Relaxed structures: PNO

One point defect at a time was put into PNO: N vacancy; P vacancy; O interstitial. The perfect cell has 48 atoms. Its lattice was held, and the atoms relaxed.

PNO (I212121), relaxed in r2SCAN+rVV10:
{"group": "I2_12_12_1", "cell": {"a": 4.396, "b": 4.722, "c": 7.021}, "sites": [["N", "4a", 0.1521, 0, 0.25], ["O", "4b", 0.25, 0.3815, 0], ["P", "4c", 0, 0.25, 0.139]]}

A neutral N vacancy in PNO (I212121), 48-atom cell, spin-polarized, relaxed in HSE06:
{"group": "C2", "cell": {"a": 17.032, "b": 8.981, "c": 9.64, "beta": 124.47}, "sites": [["N", "2a", 0, 0.311, 0], ["N", "2b", 0, 0.3072, 0.5], ["N", "2b", 0, 0.8043, 0.5], ["N", "4c", 0.0003, 0.9445, 0.7471], ["N", "4c", 0.0012, 0.4436, 0.7505], ["N", "4c", 0.2474, 0.0554, 0.496], ["N", "4c", 0.2484, 0.1921, 0.2468], ["N", "4c", 0.2496, 0.5562, 0.0015], ["N", "4c", 0.25, 0.6933, 0.2515], ["O", "4c", 0.1216, 0.0011, 0.1857], ["O", "4c", 0.1242, 0.5042, 0.1935], ["O", "4c", 0.1246, 0.2516, 0.308], ["O", "4c", 0.1249, 0.2482, 0.8077], ["O", "4c", 0.1253, 0.7491, 0.8092], ["O", "4c", 0.1262, 0.9982, 0.6895], ["O", "4c", 0.1263, 0.4988, 0.692], ["O", "4c", 0.1295, 0.7531, 0.32], ["P", "4c", 0.0532, 0.8728, 0.179], ["P", "4c", 0.0553, 0.3771, 0.1811], ["P", "4c", 0.0562, 0.3746, 0.6807], ["P", "4c", 0.0565, 0.8741, 0.6797], ["P", "4c", 0.1924, 0.1244, 0.3157], ["P", "4c", 0.1948, 0.1241, 0.8178], ["P", "4c", 0.1954, 0.6239, 0.821], ["P", "4c", 0.1959, 0.6267, 0.3249]]}

A neutral N vacancy in PNO (I212121), 48-atom cell, spin-polarized, relaxed in PBEsol:
{"group": "C2", "cell": {"a": 17.034, "b": 8.947, "c": 9.597, "beta": 124.29}, "sites": [["N", "2a", 0, 0.3068, 0], ["N", "2b", 0, 0.3028, 0.5], ["N", "2b", 0, 0.7997, 0.5], ["N", "4c", 0.0003, 0.9489, 0.7464], ["N", "4c", 0.0013, 0.448, 0.7506], ["N", "4c", 0.2473, 0.0509, 0.4955], ["N", "4c", 0.248, 0.1961, 0.246], ["N", "4c", 0.2494, 0.5517, 0.0019], ["N", "4c", 0.25, 0.1977, 0.7479], ["O", "4c", 0.1212, 0.0009, 0.1811], ["O", "4c", 0.1242, 0.5044, 0.1898], ["O", "4c", 0.1245, 0.2515, 0.3121], ["O", "4c", 0.125, 0.248, 0.8118], ["O", "4c", 0.1255, 0.7492, 0.8134], ["O", "4c", 0.1263, 0.998, 0.685], ["O", "4c", 0.1265, 0.4988, 0.688], ["O", "4c", 0.1298, 0.7531, 0.3253], ["P", "4c", 0.0525, 0.8723, 0.1785], ["P", "4c", 0.0551, 0.3772, 0.1811], ["P", "4c", 0.0562, 0.3745, 0.6806], ["P", "4c", 0.0565, 0.8741, 0.6794], ["P", "4c", 0.1922, 0.1241, 0.3152], ["P", "4c", 0.195, 0.1241, 0.8176], ["P", "4c", 0.1956, 0.6237, 0.8215], ["P", "4c", 0.1961, 0.6268, 0.3257]]}

A neutral N vacancy in PNO (I212121), 48-atom cell, spin-polarized, relaxed in r2SCAN:
{"group": "C2", "cell": {"a": 16.985, "b": 8.893, "c": 9.546, "beta": 124.2}, "sites": [["N", "2a", 0, 0.3072, 0], ["N", "2b", 0, 0.3029, 0.5], ["N", "2b", 0, 0.7996, 0.5], ["N", "4c", 0.0004, 0.9485, 0.7468], ["N", "4c", 0.0013, 0.4482, 0.7504], ["N", "4c", 0.2471, 0.0508, 0.4953], ["N", "4c", 0.2479, 0.196, 0.246], ["N", "4c", 0.2495, 0.5517, 0.002], ["N", "4c", 0.2498, 0.1976, 0.7477], ["O", "4c", 0.1212, 0.0007, 0.1815], ["O", "4c", 0.1242, 0.5048, 0.1904], ["O", "4c", 0.1244, 0.2515, 0.3114], ["O", "4c", 0.1249, 0.248, 0.8113], ["O", "4c", 0.1256, 0.7492, 0.8129], ["O", "4c", 0.1261, 0.998, 0.6854], ["O", "4c", 0.1265, 0.4987, 0.6885], ["O", "4c", 0.1304, 0.7535, 0.3261], ["P", "4c", 0.0531, 0.8719, 0.1796], ["P", "4c", 0.0552, 0.3774, 0.1812], ["P", "4c", 0.0563, 0.3746, 0.6806], ["P", "4c", 0.0565, 0.8739, 0.6795], ["P", "4c", 0.192, 0.124, 0.3151], ["P", "4c", 0.1948, 0.124, 0.8175], ["P", "4c", 0.1957, 0.6237, 0.8215], ["P", "4c", 0.1963, 0.6269, 0.326]]}

A neutral N vacancy in PNO (I212121), 48-atom cell, spin-polarized, relaxed in r2SCAN+rVV10:
{"group": "C2", "cell": {"a": 16.923, "b": 8.792, "c": 9.445, "beta": 123.92}, "sites": [["N", "2a", 0, 0.3034, 0], ["N", "2b", 0, 0.299, 0.5], ["N", "2b", 0, 0.796, 0.5], ["N", "4c", 0.0005, 0.9516, 0.7476], ["N", "4c", 0.0013, 0.452, 0.7503], ["N", "4c", 0.2471, 0.0472, 0.4955], ["N", "4c", 0.2479, 0.1998, 0.2461], ["N", "4c", 0.2496, 0.5478, 0.0019], ["N", "4c", 0.2497, 0.2013, 0.7478], ["O", "4c", 0.1213, 0.0006, 0.1786], ["O", "4c", 0.1241, 0.505, 0.1872], ["O", "4c", 0.1244, 0.2515, 0.3145], ["O", "4c", 0.1249, 0.248, 0.8145], ["O", "4c", 0.1256, 0.749, 0.8159], ["O", "4c", 0.126, 0.998, 0.6824], ["O", "4c", 0.1266, 0.4986, 0.6853], ["O", "4c", 0.1304, 0.7536, 0.3288], ["P", "4c", 0.0531, 0.8715, 0.1791], ["P", "4c", 0.0552, 0.3775, 0.1812], ["P", "4c", 0.0563, 0.3746, 0.6806], ["P", "4c", 0.0565, 0.8737, 0.6796], ["P", "4c", 0.192, 0.124, 0.3151], ["P", "4c", 0.1947, 0.1239, 0.8176], ["P", "4c", 0.1957, 0.6236, 0.8213], ["P", "4c", 0.1963, 0.627, 0.3259]]}

A neutral P vacancy in PNO (I212121), 48-atom cell, spin-polarized, relaxed in HSE06:
{"group": "C2", "cell": {"a": 13.175, "b": 14.041, "c": 8.981, "beta": 132.97}, "sites": [["N", "4c", 0.0432, 0.7806, 0.4957], ["N", "4c", 0.1127, 0.0008, 0.4313], ["N", "4c", 0.1194, 0.4919, 0.9436], ["N", "4c", 0.124, 0.2531, 0.5504], ["N", "4c", 0.1265, 0.7465, 0.0612], ["N", "4c", 0.1313, 0.4918, 0.4353], ["N", "4c", 0.134, 0.0083, 0.9567], ["N", "4c", 0.1364, 0.247, 0.0779], ["O", "4c", 0.0548, 0.1296, 0.1835], ["O", "4c", 0.0575, 0.6229, 0.1854], ["O", "4c", 0.0619, 0.606, 0.6763], ["O", "4c", 0.0642, 0.1295, 0.6871], ["O", "4c", 0.1795, 0.8737, 0.3058], ["O", "4c", 0.1849, 0.8739, 0.8271], ["O", "4c", 0.1921, 0.3768, 0.8079], ["O", "4c", 0.2233, 0.3657, 0.3464], ["P", "2a", 0, 0.1959, 0], ["P", "2a", 0, 0.6895, 0], ["P", "2b", 0, 0.199, 0.5], ["P", "4c", 0.0005, 0.5516, 0.2568], ["P", "4c", 0.0088, 0.0596, 0.7573], ["P", "4c", 0.2328, 0.8062, 0.748], ["P", "4c", 0.2366, 0.9432, 0.4888], ["P", "4c", 0.245, 0.447, 0.9863], ["P", "4c", 0.2467, 0.8048, 0.2517]]}

A neutral P vacancy in PNO (I212121), 48-atom cell, spin-polarized, relaxed in PBEsol:
{"group": "C2", "cell": {"a": 13.121, "b": 14.073, "c": 8.947, "beta": 132.99}, "sites": [["N", "4c", 0.0424, 0.4717, 0.5907], ["N", "4c", 0.1153, 0.2508, 0.7906], ["N", "4c", 0.1199, 0.7572, 0.2879], ["N", "4c", 0.125, 0.9974, 0.7007], ["N", "4c", 0.1251, 0.5005, 0.1969], ["N", "4c", 0.1262, 0.7581, 0.8209], ["N", "4c", 0.1328, 0.2434, 0.3086], ["N", "4c", 0.1334, 0.0049, 0.1996], ["O", "4c", 0.0614, 0.1238, 0.9336], ["O", "4c", 0.065, 0.6264, 0.9419], ["O", "4c", 0.0662, 0.1212, 0.4426], ["O", "4c", 0.0667, 0.6349, 0.4403], ["O", "4c", 0.1785, 0.3745, 0.0541], ["O", "4c", 0.1829, 0.377, 0.5424], ["O", "4c", 0.1857, 0.8726, 0.5678], ["O", "4c", 0.2162, 0.8877, 0.0909], ["P", "2a", 0, 0.0576, 0], ["P", "2a", 0, 0.5583, 0], ["P", "2b", 0, 0.0512, 0.5], ["P", "4c", 0.0025, 0.6942, 0.2557], ["P", "4c", 0.0066, 0.1924, 0.2595], ["P", "4c", 0.2363, 0.4458, 0.7208], ["P", "4c", 0.2404, 0.307, 0.9878], ["P", "4c", 0.2439, 0.8028, 0.5002], ["P", "4c", 0.2471, 0.4443, 0.2446]]}

A neutral P vacancy in PNO (I212121), 48-atom cell, spin-polarized, relaxed in r2SCAN:
{"group": "C2", "cell": {"a": 13.047, "b": 14.049, "c": 8.893, "beta": 132.97}, "sites": [["N", "4c", 0.043, 0.471, 0.5919], ["N", "4c", 0.1146, 0.2501, 0.79], ["N", "4c", 0.1211, 0.7563, 0.2911], ["N", "4c", 0.1245, 0.9973, 0.7011], ["N", "4c", 0.1259, 0.5014, 0.1966], ["N", "4c", 0.128, 0.7584, 0.8218], ["N", "4c", 0.1322, 0.2429, 0.3065], ["N", "4c", 0.1345, 0.0043, 0.2004], ["O", "4c", 0.0605, 0.1225, 0.9324], ["O", "4c", 0.0627, 0.6261, 0.9369], ["O", "4c", 0.0665, 0.121, 0.4431], ["O", "4c", 0.0676, 0.6399, 0.4472], ["O", "4c", 0.1779, 0.3754, 0.052], ["O", "4c", 0.183, 0.3764, 0.5411], ["O", "4c", 0.1869, 0.8724, 0.5705], ["O", "4c", 0.2174, 0.8864, 0.094], ["P", "2a", 0, 0.0562, 0], ["P", "2a", 0, 0.5587, 0], ["P", "2b", 0, 0.0513, 0.5], ["P", "4c", 0.0012, 0.6959, 0.2562], ["P", "4c", 0.0068, 0.1916, 0.2591], ["P", "4c", 0.2344, 0.4455, 0.7181], ["P", "4c", 0.2391, 0.3072, 0.9856], ["P", "4c", 0.2452, 0.8028, 0.5032], ["P", "4c", 0.2472, 0.4444, 0.2432]]}

A neutral P vacancy in PNO (I212121), 48-atom cell, spin-polarized, relaxed in r2SCAN+rVV10:
{"group": "C2", "cell": {"a": 12.904, "b": 14.042, "c": 8.792, "beta": 132.95}, "sites": [["N", "4c", 0.0441, 0.4709, 0.5936], ["N", "4c", 0.113, 0.2508, 0.7842], ["N", "4c", 0.1202, 0.7556, 0.2889], ["N", "4c", 0.1243, 0.9977, 0.705], ["N", "4c", 0.1262, 0.5017, 0.2006], ["N", "4c", 0.13, 0.7579, 0.8191], ["N", "4c", 0.1326, 0.2426, 0.3018], ["N", "4c", 0.1352, 0.005, 0.2048], ["O", "4c", 0.0635, 0.1226, 0.935], ["O", "4c", 0.0657, 0.6257, 0.939], ["O", "4c", 0.0687, 0.6397, 0.4514], ["O", "4c", 0.07, 0.1212, 0.4468], ["O", "4c", 0.1742, 0.3763, 0.0475], ["O", "4c", 0.1811, 0.3757, 0.5375], ["O", "4c", 0.1835, 0.8723, 0.5686], ["O", "4c", 0.2145, 0.8863, 0.092], ["P", "2a", 0, 0.0564, 0], ["P", "2a", 0, 0.5587, 0], ["P", "2b", 0, 0.0517, 0.5], ["P", "4c", 0.0001, 0.6955, 0.7435], ["P", "4c", 0.0075, 0.1917, 0.2596], ["P", "4c", 0.2336, 0.4453, 0.7159], ["P", "4c", 0.238, 0.3074, 0.9839], ["P", "4c", 0.2444, 0.8023, 0.504], ["P", "4c", 0.2472, 0.4447, 0.2427]]}

A neutral O interstitial in PNO (I212121), 48-atom cell, relaxed in HSE06:
49
Lattice="8.9808 0 0 0 9.6405 0 4.4904 4.8202 7.0204" pbc="T T T"
O 7.885 3.029 0.048
O 5.629 4.138 0.017
O 1.146 4.173 0.007
P 8.989 8.441 0.928
P 4.486 3.567 0.974
P 8.951 3.752 0.95
P 4.494 8.392 0.95
O 1.384 1.555 1.369
N 5.082 2.355 1.743
N 8.321 4.924 1.724
N 5.098 7.173 1.714
N 8.358 9.651 1.69
N 3.877 4.768 1.76
N 9.609 7.275 1.768
N 3.89 9.576 1.756
N 9.597 2.664 1.983
P 4.492 5.986 2.517
P 8.976 6.094 2.55
P 4.497 10.783 2.532
P 9.132 10.784 2.46
O 7.92 11.333 3.448
O 5.623 5.441 3.497
O 10.084 5.468 3.498
O 3.369 6.559 3.496
O 7.855 6.635 3.527
O 5.645 10.225 3.476
O 3.386 11.339 3.531
O 10.093 10.196 3.597
P 6.802 10.813 4.408
P 6.729 6.022 4.483
P 11.237 5.986 4.475
P 11.245 10.782 4.509
N 7.364 4.818 5.241
N 11.833 4.759 5.224
N 7.364 9.616 5.247
N 6.181 12.026 5.179
N 6.101 7.222 5.258
N 10.65 7.176 5.296
N 11.874 9.59 5.303
N 10.629 11.99 5.278
P 6.754 8.418 6.016
P 6.759 13.223 5.986
P 11.229 13.209 6.032
P 11.236 8.392 6.063
O 5.609 13.766 6.939
O 7.872 7.847 6.987
O 12.355 12.65 7.007
O 7.867 12.661 6.981
O 10.112 13.789 7.003

A neutral O interstitial in PNO (I212121), 48-atom cell, relaxed in PBEsol:
49
Lattice="8.9468 0 0 0 9.5974 0 4.4734 4.7987 7.0363" pbc="T T T"
O 1.138 4.198 0.001
O 5.604 4.161 0.017
O 7.853 2.98 0.054
P 8.957 8.402 0.929
P 4.467 3.552 0.979
P 8.913 3.742 0.956
P 4.477 8.353 0.952
O 1.397 1.538 1.364
N 5.099 2.344 1.747
N 8.249 4.907 1.735
N 5.12 7.142 1.72
N 8.293 9.609 1.691
N 3.823 4.749 1.766
N 9.613 7.243 1.772
N 3.832 9.532 1.755
N 9.597 2.679 2.007
P 4.476 5.96 2.523
P 4.476 10.733 2.534
P 9.1 10.737 2.458
P 8.945 6.07 2.559
O 5.605 5.376 3.504
O 10.048 5.406 3.507
O 3.36 6.571 3.508
O 7.827 6.648 3.541
O 5.618 10.135 3.481
O 3.369 11.328 3.537
O 7.886 11.319 3.45
O 10.051 10.113 3.606
P 6.775 10.76 4.414
P 6.705 5.992 4.496
P 11.197 5.96 4.489
P 11.199 10.734 4.52
N 11.83 4.738 5.238
N 6.119 11.966 5.189
N 7.378 4.792 5.25
N 10.57 7.143 5.311
N 6.038 7.183 5.275
N 11.865 9.549 5.315
N 7.374 9.566 5.252
N 10.548 11.937 5.29
P 6.725 8.378 6.027
P 11.187 13.149 6.046
P 6.736 13.158 5.993
P 11.192 8.357 6.077
O 5.59 13.74 6.95
O 7.838 7.774 7.006
O 7.841 12.559 6.993
O 12.311 12.551 7.023
O 10.076 13.768 7.021

A neutral O interstitial in PNO (I212121), 48-atom cell, relaxed in r2SCAN:
49
Lattice="8.8932 0 0 0 9.5461 0 4.4466 4.773 7.0244" pbc="T T T"
O 5.574 4.133 0.017
O 1.136 4.172 0.007
O 7.811 2.971 0.055
P 8.901 8.361 0.927
P 4.442 3.531 0.976
P 8.86 3.728 0.955
P 4.451 8.306 0.95
O 1.39 1.531 1.356
N 5.071 2.329 1.743
N 8.2 4.89 1.726
N 5.089 7.101 1.716
N 8.242 9.565 1.683
N 3.802 4.721 1.763
N 9.553 7.213 1.774
N 3.813 9.478 1.753
N 9.531 2.671 2.008
P 4.45 5.926 2.519
P 4.451 10.674 2.529
P 9.044 10.685 2.452
P 8.889 6.043 2.555
O 7.837 11.256 3.449
O 5.571 5.351 3.501
O 9.986 5.384 3.5
O 3.339 6.53 3.5
O 7.778 6.609 3.537
O 5.585 10.083 3.477
O 3.35 11.262 3.528
O 9.994 10.065 3.589
P 6.733 10.701 4.409
P 11.13 5.926 4.481
P 6.664 5.959 4.491
P 11.133 10.675 4.509
N 11.757 4.709 5.226
N 7.332 4.765 5.242
N 7.33 9.514 5.245
N 6.08 11.9 5.184
N 6.002 7.144 5.269
N 10.51 7.101 5.305
N 11.793 9.494 5.301
N 10.486 11.869 5.281
P 6.686 8.332 6.02
P 6.694 13.086 5.986
P 11.12 13.076 6.034
P 11.127 8.311 6.067
O 5.556 13.662 6.938
O 7.795 7.736 6.992
O 7.792 12.494 6.983
O 12.236 12.488 7.012
O 10.014 13.687 7.006

A neutral O interstitial in PNO (I212121), 48-atom cell, relaxed in r2SCAN+rVV10:
49
Lattice="8.7921 0 0 0 9.4446 0 4.3961 4.7223 7.0209" pbc="T T T"
O 5.511 4.119 0.019
O 1.124 4.16 0.007
O 7.724 2.917 0.057
P 4.402 8.213 0.948
P 8.799 8.276 0.924
P 4.393 3.492 0.977
P 8.756 3.698 0.957
O 1.391 1.514 1.354
N 5.049 2.301 1.741
N 8.073 4.849 1.725
N 5.067 7.021 1.714
N 8.118 9.473 1.673
N 3.726 4.667 1.766
N 9.475 7.144 1.777
N 3.738 9.371 1.751
N 9.448 2.66 2.015
P 8.938 10.577 2.449
P 4.4 5.862 2.52
P 4.401 10.556 2.526
P 8.786 5.987 2.557
O 7.744 11.162 3.448
O 5.507 5.265 3.502
O 9.87 5.304 3.499
O 3.302 6.491 3.499
O 7.687 6.571 3.541
O 5.519 9.941 3.476
O 3.311 11.17 3.521
O 9.88 9.933 3.58
P 6.654 10.581 4.407
P 6.588 5.893 4.492
P 11.004 5.864 4.478
P 11.004 10.562 4.503
N 7.284 4.708 5.237
N 11.657 4.658 5.222
N 7.28 9.405 5.239
N 5.975 11.766 5.184
N 10.358 7.026 5.305
N 5.899 7.062 5.275
N 11.689 9.394 5.296
N 10.333 11.743 5.275
P 6.609 8.241 6.02
P 6.619 12.941 5.981
P 10.994 12.937 6.029
P 11.001 8.224 6.065
O 5.494 13.543 6.931
O 7.708 7.624 6.99
O 7.705 12.327 6.978
O 12.097 12.327 7.008
O 9.9 13.568 7.001
